Relaxed structures: K3AuGe4

One point defect at a time was put into K3AuGe4: Ge vacancy (site 2 of 2); Au-on-Ge antisite (site 2 of 2); Au vacancy. The perfect cell has 32 atoms. Its lattice was held, and the atoms relaxed.

K3AuGe4 (Pmmn), relaxed in r2SCAN (VASP):
{"group": "Pmmn", "origin": 2, "cell": {"a": 6.689, "b": 11.891, "c": 6.098}, "sites": [["Au", "2b", 0.25, 0.75, 0.6885], ["Ge", "4e", 0.25, 0.6342, 0.3255], ["Ge", "4f", 0.0457, 0.75, 0.0559], ["K", "2a", 0.25, 0.25, 0.4245], ["K", "4e", 0.25, 0.0141, 0.8325]]}

A neutral Ge vacancy (site 2 of 2) in K3AuGe4 (Pmmn), 32-atom cell, relaxed in r2SCAN (VASP):
31
Lattice="-6.6889 0 -6.0978 6.6889 0 -6.0978 0 -11.8912 0" pbc="T T T"
K 0 -9.201 -11.397
K 0 -2.95 -10.865
Au 0 -6.327 -10.315
K 0 -11.369 -8.588
Ge 0 -7.492 -8.107
Au -3.331 0.001 -7.958
Au 3.331 0.001 -7.958
K -3.252 -8.704 -7.115
K 3.252 -8.704 -7.115
K -3.461 -3.126 -7.063
K 3.461 -3.126 -7.063
Ge -1.207 -5.752 -6.602
Ge 1.207 -5.752 -6.602
Ge -5.349 -5.883 -6.462
Ge 5.349 -5.883 -6.462
Ge -4.727 -0.051 -5.727
Ge 4.727 -0.051 -5.727
Ge -1.993 -0.021 -5.708
Ge 1.993 -0.021 -5.708
K 0 -2.773 -5.136
K 0 -9.108 -5.046
Au 0 -5.912 -4.219
Ge -3.383 -10.532 -4.083
Ge 3.383 -10.532 -4.083
Ge -3.359 -1.395 -4.062
Ge 3.359 -1.395 -4.062
K -3.319 -6.016 -3.598
K 3.319 -6.016 -3.598
K 0 -0.188 -2.56
Ge 0 -7.263 -2.029
Ge 0 -4.477 -2.024

A neutral Ge vacancy (site 2 of 2) in K3AuGe4 (Pmmn), 32-atom cell, relaxed in PBEsol (VASP):
31
Lattice="-6.571 0 -6.0629 6.571 0 -6.0629 0 -11.9064 0" pbc="T T T"
K 0 -9.198 -11.332
K 0 -2.963 -10.794
Au 0 -6.322 -10.283
K 0 -11.397 -8.563
Ge 0 -7.498 -8.089
Au -3.274 -0.003 -7.896
Au 3.274 -0.003 -7.896
K -3.201 -8.731 -7.081
K 3.201 -8.731 -7.081
K -3.398 -3.114 -7.017
K 3.398 -3.114 -7.017
Ge -1.218 -5.79 -6.557
Ge 1.218 -5.79 -6.557
Ge -5.219 -5.881 -6.428
Ge 5.219 -5.881 -6.428
Ge -4.68 -0.059 -5.691
Ge 4.68 -0.059 -5.691
Ge -1.918 -0.015 -5.675
Ge 1.918 -0.015 -5.675
K 0 -2.792 -5.115
K 0 -9.104 -5.02
Au 0 -5.915 -4.204
Ge -3.328 -10.553 -4.047
Ge 3.328 -10.553 -4.047
Ge -3.289 -1.396 -4.026
Ge 3.289 -1.396 -4.026
K -3.267 -6.008 -3.554
K 3.267 -6.008 -3.554
K 0 -0.177 -2.571
Ge 0 -7.266 -2.025
Ge 0 -4.477 -2.031

A neutral Au-on-Ge antisite (site 2 of 2) in K3AuGe4 (Pmmn), 32-atom cell, spin-polarized, relaxed in r2SCAN (VASP):
32
Lattice="-6.6889 0 -6.0978 6.6889 0 -6.0978 0 -11.8912 0" pbc="T T T"
K 0 -2.853 -11.157
K 0 -9.232 -11.13
Au 0 -6.216 -10.264
K 0 -0.256 -8.611
Au -3.354 -11.882 -7.988
Au 3.354 -11.882 -7.988
Ge 0 -7.499 -8.049
Au 0 -4.099 -8.03
K -3.316 -8.756 -7.141
K 3.316 -8.756 -7.141
K -3.288 -3.098 -7.1
K 3.288 -3.098 -7.1
Ge -1.305 -5.911 -6.573
Ge 1.305 -5.911 -6.573
Ge -5.333 -5.92 -6.453
Ge 5.333 -5.92 -6.453
Ge -1.977 -11.875 -5.746
Ge 1.977 -11.875 -5.746
Ge -4.704 -0.036 -5.739
Ge 4.704 -0.036 -5.739
K 0 -9.149 -5.049
K 0 -2.724 -5.036
Au 0 -5.908 -4.241
Ge -3.362 -10.518 -4.105
Ge 3.362 -10.518 -4.105
Ge -3.311 -1.382 -4.096
Ge 3.311 -1.382 -4.096
K -3.367 -5.85 -3.555
K 3.367 -5.85 -3.555
K 0 -0.048 -2.552
Ge 0 -7.296 -2.019
Ge 0 -4.526 -1.998

A neutral Au-on-Ge antisite (site 2 of 2) in K3AuGe4 (Pmmn), 32-atom cell, spin-polarized, relaxed in PBEsol (VASP):
32
Lattice="-6.571 0 -6.0629 6.571 0 -6.0629 0 -11.9064 0" pbc="T T T"
K 0 -2.864 -11.107
K 0 -9.218 -11.038
Au 0 -6.186 -10.197
K 0 -0.29 -8.591
Ge 0 -7.514 -8.005
Au 0 -4.184 -8.03
Au -3.297 -11.897 -7.933
Au 3.297 -11.897 -7.933
K -3.266 -8.782 -7.106
K 3.266 -8.782 -7.106
K -3.228 -3.084 -7.058
K 3.228 -3.084 -7.058
Ge -1.317 -5.923 -6.529
Ge 1.317 -5.923 -6.529
Ge -5.206 -5.918 -6.4
Ge 5.206 -5.918 -6.4
Ge -1.909 -11.896 -5.719
Ge 1.909 -11.896 -5.719
Ge -4.66 -0.032 -5.708
Ge 4.66 -0.032 -5.708
K 0 -9.143 -5.02
K 0 -2.749 -5.034
Au 0 -5.904 -4.221
Ge -3.298 -10.536 -4.075
Ge 3.298 -10.536 -4.075
Ge -3.259 -1.384 -4.065
Ge 3.259 -1.384 -4.065
K -3.313 -5.838 -3.505
K 3.313 -5.838 -3.505
K 0 -0.047 -2.573
Ge 0 -7.295 -2.008
Ge 0 -4.528 -1.992

A neutral Au vacancy in K3AuGe4 (Pmmn), 32-atom cell, relaxed in r2SCAN (VASP):
{"group": "Amm2", "cell": {"a": 11.891, "b": 13.378, "c": 12.196}, "sites": [["Au", "2a", 0, 0, 0.4059], ["Au", "4e", 0.5, 0.2496, 0.0949], ["Ge", "4c", 0.112, 0, 0.0884], ["Ge", "4c", 0.1182, 0, 0.5861], ["Ge", "4d", 0, 0.1003, 0.718], ["Ge", "4d", 0, 0.104, 0.2222], ["Ge", "4e", 0.5, 0.1453, 0.7778], ["Ge", "4e", 0.5, 0.1495, 0.2791], ["Ge", "8f", 0.3843, 0.2474, 0.9131], ["K", "2b", 0.5, 0, 0.0357], ["K", "2b", 0.5, 0, 0.5392], ["K", "4c", 0.249, 0, 0.8428], ["K", "4c", 0.2664, 0, 0.3334], ["K", "4d", 0, 0.2391, 0.9564], ["K", "8f", 0.2362, 0.2489, 0.6658]]}

A neutral Au vacancy in K3AuGe4 (Pmmn), 32-atom cell, relaxed in PBEsol (VASP):
{"group": "Amm2", "cell": {"a": 11.906, "b": 13.142, "c": 12.126}, "sites": [["Au", "2a", 0, 0, 0.4051], ["Au", "4e", 0.5, 0.2497, 0.0957], ["Ge", "4c", 0.1118, 0, 0.0878], ["Ge", "4c", 0.1177, 0, 0.5856], ["Ge", "4d", 0, 0.1029, 0.7191], ["Ge", "4d", 0, 0.1069, 0.2227], ["Ge", "4e", 0.5, 0.1419, 0.7773], ["Ge", "4e", 0.5, 0.1472, 0.2791], ["Ge", "8f", 0.3846, 0.2467, 0.9138], ["K", "2b", 0.5, 0, 0.0337], ["K", "2b", 0.5, 0, 0.5359], ["K", "4c", 0.2475, 0, 0.8433], ["K", "4c", 0.265, 0, 0.333], ["K", "4d", 0, 0.2379, 0.9578], ["K", "8f", 0.2375, 0.2485, 0.6655]]}
